Ca7MnIr2O12 (R32)

The starting structure is that of Ca7CuPt2O12 (C2), with Cu replaced by Mn, and Pt replaced by Ir.

VASP relaxed the atoms and the lattice in PBE+U, with PBE PAW potentials (O, Ca_pv, Mn_pv, Ir), a 520 eV cutoff, Gaussian smearing of 0.05 eV, U = 3.9 eV on Mn d and 4×4×4 k-points along the computed cell's own vectors. r2SCAN was run once at that geometry, with no U, from the same starting spins. The spins are collinear and spin–orbit coupling is left out, so no moment has an orbital part. An atom's moment is the part within a sphere round it, so the atoms' moments needn't add up to the cell's. In a test, such moments on V to Ni lay typically 0.2 to 0.4 μB from measured ordered moments.

Computing times, on virtual CPUs of a shared Intel Xeon server
Method | k-points | Work | Runs | Total CPU time
PBE+U (VASP) | 4×4×4 | 1 cell of 22 atoms, relaxed | 3 | 82 min
r2SCAN (VASP) | 4×4×4 | 1 cell of 22 atoms, fixed geometry | 1 | 61 min
A total includes any relaxation, mostly from another method's geometry, and further runs for band edges, spin states, other properties or references, whose cells and meshes can differ.

In a metal, r2SCAN tends to overstate moments. The PBE+U formation energy is against the pure elements, each relaxed by the same method but with no U on Mn. It includes the fitted corrections of Wang et al. (2021) that the Materials Project uses: −0.687 eV for each O and −1.668 eV for each Mn. In a test on known compounds, such values lay typically 0.05 eV per atom from measured enthalpies, and over 0.18 in one case of ten. It doesn't show whether the crystal is stable against other compounds.

The crystal is trigonal, R32 (No. 155, hexagonal axes), with a = 9.361 Å, c = 11.174 Å. These and the sites are of the conventional cell, and the computed one has 22 atoms.

Element | Site | Position | Spin moment in PBE+U (μB) | Spin moment in r2SCAN (μB)
O | 18f | 0.0282, 0.1865, 0.1395 | 0.04 | 0.04
O | 18f | 0.1913, 0.1607, 0.3546 | 0.03 | 0.04
Ca | 9e | 0, 0.6369, 1/2 | 0.00 | 0.00
Ca | 9d | 0, 0.3577, 0 | 0.00 | 0.00
Ca | 3b | 0, 0, 1/2 | 0.00 | 0.00
Mn | 3a | 0, 0, 0 | 4.55 | 4.36
Ir | 6c | 0, 0, 0.2488 | 0.30 | 0.28

Net spin moment of the 22-atom cell: PBE+U gives 5.91 μB, r2SCAN gives 5.69 μB
Formation energy: PBE+U gives −2.628 eV/atom
Volume: PBE+U gives 12.85 Å³ per atom

In PBE+U the state given has parallel spins, and no gap or one of under 0.1 eV. Its spins started with sizes of 5 μB on Mn and 1 μB on Ir. The crystal was relaxed from a start with parallel spins. No other order was tried, so the true one is left open. The relaxation kept the symmetry of the atoms and their starting spins. Any distortions of under 0.02 Å were then averaged out. The crystal started in the space group C2 and ended in R32.